LiLuCr3O8 (P3m1)

The starting structure is that of LiYMo3O8 (P3m1), with Mo replaced by Cr, and Y replaced by Lu. With the Lu_3 pseudopotential, Lu's bonds to O and F come out up to about 1% shorter than in all-electron runs with the same functional, and volumes up to 4% smaller.

Method
VASP relaxed the atoms and the lattice in PBE+U, with PBE PAW potentials (Li_sv, O, Cr_pv, Lu_3), a 520 eV cutoff, Gaussian smearing of 0.05 eV, U = 3.7 eV on Cr d and 5×5×5 k-points along the computed cell's own vectors. r2SCAN was run once at that geometry, with no U, from the same starting spins. Its potential for Cr has the 3p shell in the core. The spins are collinear and spin–orbit coupling is left out, so no moment has an orbital part. An atom's moment is the part within a sphere round it, so the atoms' moments needn't add up to the cell's. In a test, such moments on V to Ni lay typically 0.2 to 0.4 μB from measured ordered moments. In a test, a search of spin orders like the one below ended with antiparallel spins for three in four known antiferromagnets, and with parallel ones for seven in eight ferromagnets.

Computing times, on virtual CPUs of a shared server
Method | k-points | Work | Runs | Total CPU time
PBE+U (VASP) | 5×5×5 | 1 cell of 13 atoms, relaxed | 6 | 3.5 h
r2SCAN (VASP) | 5×5×5 | 1 cell of 13 atoms, fixed geometry | 1 | 9 min
A total includes any relaxation, mostly from another method's geometry, and further runs for band edges, spin states, other properties or references, whose cells and meshes can differ.

The PBE+U formation energy is against the pure elements, each relaxed by the same method but with no U on Cr. It includes the fitted corrections of Wang et al. (2021) that the Materials Project uses: −0.687 eV for each O and −1.999 eV for each Cr. In a test on known compounds, such values lay typically 0.05 eV per atom from measured enthalpies, and over 0.18 in one case of ten. It doesn't show whether the crystal is stable against other compounds.

Structure
The crystal is trigonal (P3m1). Its 13-atom cell in extended XYZ format, in Å:
13
Lattice="5.8172 0 0 -2.9086 5.0378 0 0 0 4.8788" pbc="T T T"
Li 0 0 3.347
O 0 0 0.235
O -1.389 2.557 0.225
O 0 4.962 0.225
O 1.389 2.557 0.225
O 0 3.359 2.252
O 1.361 0.786 2.313
O 2.909 3.466 2.313
O 4.456 0.786 2.313
Cr 0 1.709 1.22
Cr 1.428 4.183 1.22
Cr -1.428 4.183 1.22
Lu 2.909 1.679 3.635

Spin moments in μB, in the same order of atoms:
PBE+U: 0.00 0.01 −0.15 −0.15 −0.15 0.01 −0.08 −0.08 −0.08 2.22 2.22 2.22 0.02
r2SCAN: 0.00 0.04 −0.18 −0.18 −0.18 0.04 −0.07 −0.07 −0.07 2.21 2.21 2.21 0.04

Results
Property | Method and value
Net spin moment of the 13-atom cell | PBE+U gives 6.00 μB, r2SCAN gives 6.00 μB
Formation energy | PBE+U gives −2.472 eV/atom
Volume | PBE+U gives 11.00 Å³ per atom

In PBE+U the state given has parallel spins, and a gap at the computed k-points. Its spins started with sizes of 4 μB on Cr. The crystal was first relaxed from a start with parallel spins, and two other patterns of signs were then tried at that geometry. The first state is the one given. The nearest other had antiparallel spins that cancel, and lay 2 meV per atom of Cr above it. So small a difference leaves the true order open. The relaxation kept the symmetry of the atoms and their starting spins. Any distortions of under 0.02 Å were then averaged out.